Relaxed structures: CoPdNiSi6

In CoPdNiSi6, every Co atom was replaced by Ru, Ir or Pt. Each began in the structure of CoPdNiSi6, and the atoms and the lattice relaxed within its symmetry.

CoPdNiSi6 (Imm2), relaxed in optB88-vdW (SIESTA):
{"group": "Imm2", "cell": {"a": 3.897, "b": 5.704, "c": 11.719}, "sites": [["Co", "2a", 0, 0, 0.0023], ["Ni", "2a", 0, 0, 0.6644], ["Pd", "2a", 0, 0, 0.333], ["Si", "4d", 0, 0.2264, 0.8353], ["Si", "4d", 0, 0.2591, 0.159], ["Si", "4d", 0, 0.2651, 0.5059]]}

RuPdNiSi6 (Imm2), relaxed in PBEsol (VASP):
{"group": "Imm2", "cell": {"a": 3.877, "b": 5.683, "c": 11.797}, "sites": [["Ni", "2a", 0, 0, 0.6675], ["Pd", "2a", 0, 0, 0.3299], ["Ru", "2a", 0, 0, 0.002], ["Si", "4d", 0, 0.2334, 0.8302], ["Si", "4d", 0, 0.2407, 0.5064], ["Si", "4d", 0, 0.2663, 0.1637]]}

RuPdNiSi6 (Imm2), relaxed in optB88-vdW (SIESTA):
{"group": "Imm2", "cell": {"a": 3.955, "b": 5.774, "c": 12.054}, "sites": [["Ni", "2a", 0, 0, 0.6678], ["Pd", "2a", 0, 0, 0.3295], ["Ru", "2a", 0, 0, 0.0019], ["Si", "4d", 0, 0.2327, 0.8302], ["Si", "4d", 0, 0.2405, 0.5069], ["Si", "4d", 0, 0.2664, 0.1633]]}

IrPdNiSi6 (Imm2), relaxed in PBEsol (VASP):
{"group": "Imm2", "cell": {"a": 3.953, "b": 5.593, "c": 11.888}, "sites": [["Ir", "2a", 0, 0, 0.0018], ["Ni", "2a", 0, 0, 0.6677], ["Pd", "2a", 0, 0, 0.3305], ["Si", "4d", 0, 0.2393, 0.8279], ["Si", "4d", 0, 0.2401, 0.5065], ["Si", "4d", 0, 0.2683, 0.1656]]}

IrPdNiSi6 (Imm2), relaxed in optB88-vdW (SIESTA):
{"group": "Imm2", "cell": {"a": 4.035, "b": 5.682, "c": 12.12}, "sites": [["Ir", "2a", 0, 0, 0.0019], ["Ni", "2a", 0, 0, 0.6675], ["Pd", "2a", 0, 0, 0.3305], ["Si", "4d", 0, 0.2391, 0.8281], ["Si", "4d", 0, 0.2414, 0.5068], ["Si", "4d", 0, 0.2684, 0.1652]]}

PtPdNiSi6 (Imm2), relaxed in PBEsol (VASP):
{"group": "Imm2", "cell": {"a": 3.959, "b": 5.701, "c": 11.923}, "sites": [["Ni", "2a", 0, 0, 0.6667], ["Pd", "2a", 0, 0, 0.3313], ["Pt", "2a", 0, 0, 0.0021], ["Si", "4d", 0, 0.2366, 0.5067], ["Si", "4d", 0, 0.2396, 0.8257], ["Si", "4d", 0, 0.2698, 0.1675]]}

PtPdNiSi6 (Imm2), relaxed in optB88-vdW (SIESTA):
{"group": "Imm2", "cell": {"a": 4.033, "b": 5.836, "c": 12.149}, "sites": [["Ni", "2a", 0, 0, 0.6665], ["Pd", "2a", 0, 0, 0.3315], ["Pt", "2a", 0, 0, 0.0022], ["Si", "4d", 0, 0.237, 0.5069], ["Si", "4d", 0, 0.2392, 0.8255], ["Si", "4d", 0, 0.2701, 0.1675]]}
